Relaxed structures: Ga2AlN3

In Ga2AlN3, one Ga atom in 16 (site 2 of 2) was replaced by Si or Ge. All runs used one cell of 48 atoms, in which the atoms and the lattice relaxed.

Ga2AlN3 (R3), relaxed in PBE:
{"group": "R3", "cell": {"a": 5.52, "c": 15.531}, "sites": [["Al", "3a", 0, 0, 0.6653], ["Al", "3a", 0, 0, 0.9998], ["Ga", "3a", 0, 0, 0.3328], ["Ga", "9b", 0.0007, 0.6687, 0.8331], ["N", "3a", 0, 0, 0.1233], ["N", "3a", 0, 0, 0.4592], ["N", "3a", 0, 0, 0.7884], ["N", "9b", 0.009, 0.6746, 0.6273]]}

Si substituting for Ga (site 2 of 2) in Ga2AlN3 (R3), 1 in 16, relaxed in PBE:
{"group": "R3", "cell": {"a": 11.032, "c": 15.563}, "sites": [["Al", "3a", 0, 0, 0.6656], ["Al", "3a", 0, 0, 0.9986], ["Al", "9b", 0.0012, 0.5025, 0.0003], ["Al", "9b", 0.1657, 0.8312, 0.9998], ["Ga", "9b", 0.0001, 0.4992, 0.3333], ["Ga", "9b", 0.0005, 0.6668, 0.1669], ["Ga", "9b", 0.0009, 0.1653, 0.1658], ["Ga", "9b", 0.1658, 0.4985, 0.1653], ["Ga", "9b", 0.1661, 0.0002, 0.8331], ["N", "3a", 0, 0, 0.1214], ["N", "3a", 0, 0, 0.4487], ["N", "3a", 0, 0, 0.7882], ["N", "9b", 0.0001, 0.5001, 0.1228], ["N", "9b", 0.0002, 0.6706, 0.2942], ["N", "9b", 0.0005, 0.1561, 0.2976], ["N", "9b", 0.0007, 0.5003, 0.7891], ["N", "9b", 0.0059, 0.1689, 0.9605], ["N", "9b", 0.1666, 0.3342, 0.7933], ["N", "9b", 0.1688, 0.0067, 0.626], ["Si", "3a", 0, 0, 0.3335]]}

Ge substituting for Ga (site 2 of 2) in Ga2AlN3 (R3), 1 in 16, relaxed in PBE:
{"group": "R3", "cell": {"a": 11.064, "c": 15.598}, "sites": [["Al", "3a", 0, 0, 0.6656], ["Al", "3a", 0, 0, 0.9991], ["Al", "9b", 0.0012, 0.5016, 0.6659], ["Al", "9b", 0.1661, 0.8316, 0.3339], ["Ga", "9b", 0, 0.4997, 0.3332], ["Ga", "9b", 0.0008, 0.1668, 0.1649], ["Ga", "9b", 0.0009, 0.6672, 0.1668], ["Ga", "9b", 0.1647, 0.4974, 0.1667], ["Ga", "9b", 0.1657, 0.0001, 0.8331], ["Ge", "3a", 0, 0, 0.3333], ["N", "3a", 0, 0, 0.1224], ["N", "3a", 0, 0, 0.4563], ["N", "3a", 0, 0, 0.7882], ["N", "9b", 0.0001, 0.5002, 0.7884], ["N", "9b", 0.0005, 0.6712, 0.2941], ["N", "9b", 0.0006, 0.167, 0.2948], ["N", "9b", 0.0045, 0.1669, 0.9605], ["N", "9b", 0.1666, 0.8331, 0.7928], ["N", "9b", 0.1667, 0.8333, 0.4565], ["N", "9b", 0.1677, 0.0052, 0.6269]]}
